Relaxed structures: ZrWCB

Shear strain was applied to ZrWCB between [0001] and [1-100]. The strain is the decrease of the right angle between them, in hundredths of a radian. Only the atoms relaxed in the strained cells.

ZrWCB (R3m), relaxed in PBE (VASP):
{"group": "R3m", "cell": {"a": 3.226, "c": 16.058}, "sites": [["B", "3a", 0, 0, 0.2431], ["C", "3a", 0, 0, 0.7564], ["W", "3a", 0, 0, 0.4982], ["Zr", "3a", 0, 0, 0.0022]]}

ZrWCB (R3m), +0.75% shear strain between [0001] and [1-100], relaxed in PBE (VASP):
{"group": "Cm", "cell": {"a": 5.588, "b": 3.226, "c": 5.654, "beta": 108.8}, "sites": [["B", "2a", 0.243, 0, 0.7294], ["C", "2a", 0.2564, 0.5, 0.2691], ["W", "2a", 0.4985, 0, 0.4948], ["Zr", "2a", 0.0021, 0, 0.0067]]}

ZrWCB (R3m), +1.5% shear strain between [0001] and [1-100], relaxed in PBE (VASP):
{"group": "Cm", "cell": {"a": 5.588, "b": 3.226, "c": 5.641, "beta": 108.42}, "sites": [["B", "2a", 0.2428, 0, 0.7294], ["C", "2a", 0.2565, 0.5, 0.2691], ["W", "2a", 0.4989, 0, 0.4948], ["Zr", "2a", 0.0019, 0, 0.0067]]}

ZrWCB (R3m), +2.25% shear strain between [0001] and [1-100], relaxed in PBE (VASP):
{"group": "Cm", "cell": {"a": 5.589, "b": 3.226, "c": 5.628, "beta": 108.03}, "sites": [["B", "2a", 0.2427, 0, 0.7294], ["C", "2a", 0.2565, 0.5, 0.2691], ["W", "2a", 0.4992, 0, 0.4948], ["Zr", "2a", 0.0016, 0, 0.0067]]}
